Relaxed structures: Te2BiAsCl2

In Te2BiAsCl2, every Bi atom was replaced by P or Sb. Each began in the structure of Te2BiAsCl2, and the atoms and the lattice relaxed within its symmetry.

Te2BiAsCl2 (Cm), relaxed in r2SCAN+D3(BJ):
{"group": "Cm", "cell": {"a": 26.274, "b": 4.059, "c": 7.063, "beta": 105.4}, "sites": [["As", "2a", 0.2388, 0, 0.9035], ["As", "2a", 0.4899, 0, 0.8274], ["Bi", "2a", 0.0077, 0, 0.3292], ["Bi", "2a", 0.2595, 0.5, 0.4338], ["Cl", "2a", 0.0668, 0, 0.0629], ["Cl", "2a", 0.069, 0.5, 0.5687], ["Cl", "2a", 0.3131, 0.5, 0.8219], ["Cl", "2a", 0.3234, 0, 0.3206], ["Te", "2a", 0.1814, 0.5, 0.0082], ["Te", "2a", 0.1839, 0, 0.527], ["Te", "2a", 0.4319, 0, 0.0849], ["Te", "2a", 0.4328, 0.5, 0.6102]]}

Te2BiAsCl2 (Cm), relaxed in HSE06+D3(BJ):
{"group": "Cm", "cell": {"a": 25.514, "b": 4.002, "c": 6.957, "beta": 105.73}, "sites": [["As", "2a", 0.2399, 0, 0.9057], ["As", "2a", 0.4911, 0, 0.8281], ["Bi", "2a", 0.007, 0, 0.3295], ["Bi", "2a", 0.2594, 0.5, 0.432], ["Cl", "2a", 0.0678, 0, 0.0588], ["Cl", "2a", 0.0702, 0.5, 0.576], ["Cl", "2a", 0.3139, 0.5, 0.8297], ["Cl", "2a", 0.3248, 0, 0.3146], ["Te", "2a", 0.1802, 0.5, 0.0079], ["Te", "2a", 0.1824, 0, 0.5251], ["Te", "2a", 0.4299, 0, 0.0816], ["Te", "2a", 0.4317, 0.5, 0.6092]]}

Te2AsPCl2 (Cm), relaxed in rVV10:
{"group": "Cm", "cell": {"a": 25.045, "b": 3.907, "c": 6.785, "beta": 105.57}, "sites": [["As", "2a", 0.0022, 0.5, 0.8261], ["As", "2a", 0.2531, 0, 0.929], ["Cl", "2a", 0.0691, 0, 0.0615], ["Cl", "2a", 0.0694, 0.5, 0.5745], ["Cl", "2a", 0.3163, 0, 0.3128], ["Cl", "2a", 0.3222, 0.5, 0.8263], ["P", "2a", 0.2425, 0.5, 0.4115], ["P", "2a", 0.4936, 0.5, 0.326], ["Te", "2a", 0.1813, 0, 0.5142], ["Te", "2a", 0.1835, 0.5, 0.0246], ["Te", "2a", 0.4324, 0.5, 0.5897], ["Te", "2a", 0.4327, 0, 0.1021]]}

Te2AsPCl2 (Cm), relaxed in HSE06+D3(BJ):
{"group": "Cm", "cell": {"a": 24.939, "b": 3.752, "c": 6.59, "beta": 104.99}, "sites": [["As", "2a", 0.0053, 0.5, 0.8172], ["As", "2a", 0.2568, 0, 0.9479], ["Cl", "2a", 0.0674, 0.5, 0.5795], ["Cl", "2a", 0.0678, 0, 0.0508], ["Cl", "2a", 0.3143, 0, 0.3006], ["Cl", "2a", 0.3218, 0.5, 0.8328], ["P", "2a", 0.2391, 0.5, 0.4199], ["P", "2a", 0.4919, 0.5, 0.3144], ["Te", "2a", 0.1799, 0, 0.5215], ["Te", "2a", 0.1859, 0.5, 0.0331], ["Te", "2a", 0.4331, 0, 0.0941], ["Te", "2a", 0.4348, 0.5, 0.5863]]}

Te2SbAsCl2 (Cm), relaxed in rVV10:
{"group": "Cm", "cell": {"a": 25.63, "b": 4.098, "c": 7.09, "beta": 106.03}, "sites": [["As", "2a", 0.2425, 0, 0.9108], ["As", "2a", 0.4936, 0, 0.8273], ["Cl", "2a", 0.0687, 0, 0.0599], ["Cl", "2a", 0.0702, 0.5, 0.5755], ["Cl", "2a", 0.3157, 0.5, 0.8296], ["Cl", "2a", 0.3235, 0, 0.3143], ["Sb", "2a", 0.0045, 0, 0.3292], ["Sb", "2a", 0.256, 0.5, 0.4284], ["Te", "2a", 0.1802, 0.5, 0.0113], ["Te", "2a", 0.1818, 0, 0.5226], ["Te", "2a", 0.4303, 0, 0.0852], ["Te", "2a", 0.4314, 0.5, 0.604]]}

Te2SbAsCl2 (Cm), relaxed in HSE06+D3(BJ):
{"group": "Cm", "cell": {"a": 25.342, "b": 3.955, "c": 6.856, "beta": 105.66}, "sites": [["As", "2a", 0.2419, 0, 0.9117], ["As", "2a", 0.4929, 0, 0.8254], ["Cl", "2a", 0.0672, 0, 0.0599], ["Cl", "2a", 0.0698, 0.5, 0.5737], ["Cl", "2a", 0.3143, 0.5, 0.8272], ["Cl", "2a", 0.323, 0, 0.314], ["Sb", "2a", 0.0056, 0, 0.3284], ["Sb", "2a", 0.2573, 0.5, 0.4319], ["Te", "2a", 0.1806, 0.5, 0.0131], ["Te", "2a", 0.1829, 0, 0.524], ["Te", "2a", 0.4311, 0, 0.0858], ["Te", "2a", 0.4316, 0.5, 0.6032]]}

Te2SbAsCl2 (Cm), held on the lattice of Te2BiAsCl2, relaxed in r2SCAN+D3(BJ):
{"group": "Cm", "cell": {"a": 26.274, "b": 4.059, "c": 7.063, "beta": 105.41}, "sites": [["As", "2a", 0.2396, 0, 0.9122], ["As", "2a", 0.4908, 0, 0.8199], ["Cl", "2a", 0.0658, 0, 0.0704], ["Cl", "2a", 0.0677, 0.5, 0.5562], ["Cl", "2a", 0.3126, 0.5, 0.8118], ["Cl", "2a", 0.3215, 0, 0.329], ["Sb", "2a", 0.007, 0, 0.3228], ["Sb", "2a", 0.2583, 0.5, 0.4412], ["Te", "2a", 0.1818, 0.5, 0.0136], ["Te", "2a", 0.1856, 0, 0.5318], ["Te", "2a", 0.4333, 0.5, 0.604], ["Te", "2a", 0.4342, 0, 0.0851]]}

Te2SbAsCl2 (Cm), held on the lattice of Te2BiAsCl2, relaxed in rVV10:
{"group": "Cm", "cell": {"a": 25.797, "b": 4.144, "c": 7.183, "beta": 106.09}, "sites": [["As", "2a", 0.2426, 0, 0.9104], ["As", "2a", 0.4936, 0, 0.8277], ["Cl", "2a", 0.0677, 0, 0.0615], ["Cl", "2a", 0.0691, 0.5, 0.5719], ["Cl", "2a", 0.3147, 0.5, 0.8256], ["Cl", "2a", 0.3223, 0, 0.3152], ["Sb", "2a", 0.0046, 0, 0.3288], ["Sb", "2a", 0.256, 0.5, 0.4292], ["Te", "2a", 0.1812, 0.5, 0.0111], ["Te", "2a", 0.1828, 0, 0.525], ["Te", "2a", 0.4313, 0, 0.0854], ["Te", "2a", 0.4323, 0.5, 0.6063]]}

Te2SbAsCl2 (Cm), held on the lattice of Te2BiAsCl2, relaxed in HSE06+D3(BJ):
{"group": "Cm", "cell": {"a": 25.522, "b": 4.002, "c": 6.957, "beta": 105.72}, "sites": [["As", "2a", 0.242, 0, 0.9119], ["As", "2a", 0.4927, 0, 0.8248], ["Cl", "2a", 0.0661, 0, 0.063], ["Cl", "2a", 0.0685, 0.5, 0.5687], ["Cl", "2a", 0.3133, 0.5, 0.8221], ["Cl", "2a", 0.3217, 0, 0.3161], ["Sb", "2a", 0.0059, 0, 0.3268], ["Sb", "2a", 0.2574, 0.5, 0.434], ["Te", "2a", 0.1817, 0.5, 0.0128], ["Te", "2a", 0.184, 0, 0.5276], ["Te", "2a", 0.4322, 0, 0.0852], ["Te", "2a", 0.4326, 0.5, 0.6052]]}
